Relaxed structures: HfCu4Zn4

Films of HfCu4Zn4 were cut with (100) or (110) faces. Each has the bulk's composition, and bare surfaces. Indices refer to the conventional cell of the ordered crystal (I4/mmm). The in-plane lattice was held at the bulk's, and all atoms relaxed.

HfCu4Zn4 (I4/mmm), relaxed in PBEsol:
{"group": "I4/mmm", "cell": {"a": 8.39, "c": 3.466}, "sites": [["Cu", "8h", 0.173, 0.173, 0.5], ["Hf", "2a", 0, 0, 0], ["Zn", "8i", 0, 0.3318, 0]]}

The (100) surface of HfCu4Zn4 (I4/mmm), 8.4 Å film, relaxed in r2SCAN:
18
Lattice="8.442 0 0 0 3.4709 0 0 0 20.1108" pbc="T T F"
Zn 0 0 6.559
Cu 2.536 0 6.64
Cu 5.906 0 6.64
Hf 4.221 1.735 7.722
Zn 1.379 1.735 8.002
Zn 7.063 1.735 8.002
Cu 2.789 0 9.409
Cu 5.653 0 9.409
Zn 0 0 9.51
Zn 4.221 1.735 10.601
Cu 1.432 1.735 10.702
Cu 7.01 1.735 10.702
Zn 2.842 0 12.109
Zn 5.6 0 12.109
Hf 0 0 12.389
Cu 1.685 1.735 13.471
Cu 6.757 1.735 13.471
Zn 4.221 1.735 13.551

The (100) surface of HfCu4Zn4 (I4/mmm), 8.4 Å film, relaxed in PBEsol:
18
Lattice="8.3899 0 0 0 3.466 0 0 0 20.1108" pbc="T T F"
Zn 0 0 6.557
Cu 2.532 0 6.657
Cu 5.857 0 6.657
Hf 4.195 1.733 7.741
Zn 1.368 1.733 8.015
Zn 7.022 1.733 8.015
Cu 2.77 0 9.406
Cu 5.62 0 9.406
Zn 0 0 9.512
Zn 4.195 1.733 10.598
Cu 1.425 1.733 10.705
Cu 6.965 1.733 10.705
Zn 2.827 0 12.096
Zn 5.563 0 12.096
Hf 0 0 12.37
Cu 1.663 1.733 13.454
Cu 6.727 1.733 13.454
Zn 4.195 1.733 13.554

The (110) surface of HfCu4Zn4 (I4/mmm), 11.9 Å film, relaxed in r2SCAN:
18
Lattice="3.4709 0 0 -1.7354 5.9694 0 0 0 23.0562" pbc="T T F"
Cu 0 0 6.548
Zn 1.735 1.979 6.548
Zn 0 3.99 6.548
Hf 1.735 0 8.52
Cu 0 2.079 8.586
Cu 1.735 3.89 8.586
Zn 1.735 1.976 10.53
Zn 0 3.994 10.53
Cu 0 0 10.624
Cu 1.735 0 12.432
Zn 0 1.976 12.526
Zn 1.735 3.994 12.526
Hf 0 0 14.536
Cu 1.735 2.079 14.47
Cu 0 3.89 14.47
Cu 1.735 0 16.508
Zn 0 1.979 16.508
Zn 1.735 3.99 16.508

The (110) surface of HfCu4Zn4 (I4/mmm), 11.9 Å film, relaxed in PBEsol:
18
Lattice="3.466 0 0 -1.733 5.9325 0 0 0 23.0562" pbc="T T F"
Cu 0 0 6.584
Zn 1.733 1.964 6.582
Zn 0 3.969 6.582
Hf 1.733 0 8.539
Cu 0 2.064 8.606
Cu 1.733 3.869 8.606
Zn 1.733 1.962 10.536
Zn 0 3.97 10.536
Cu 0 0 10.626
Cu 1.733 0 12.43
Zn 0 1.962 12.52
Zn 1.733 3.97 12.52
Hf 0 0 14.517
Cu 1.733 2.064 14.451
Cu 0 3.869 14.451
Cu 1.733 0 16.472
Zn 0 1.964 16.474
Zn 1.733 3.969 16.474
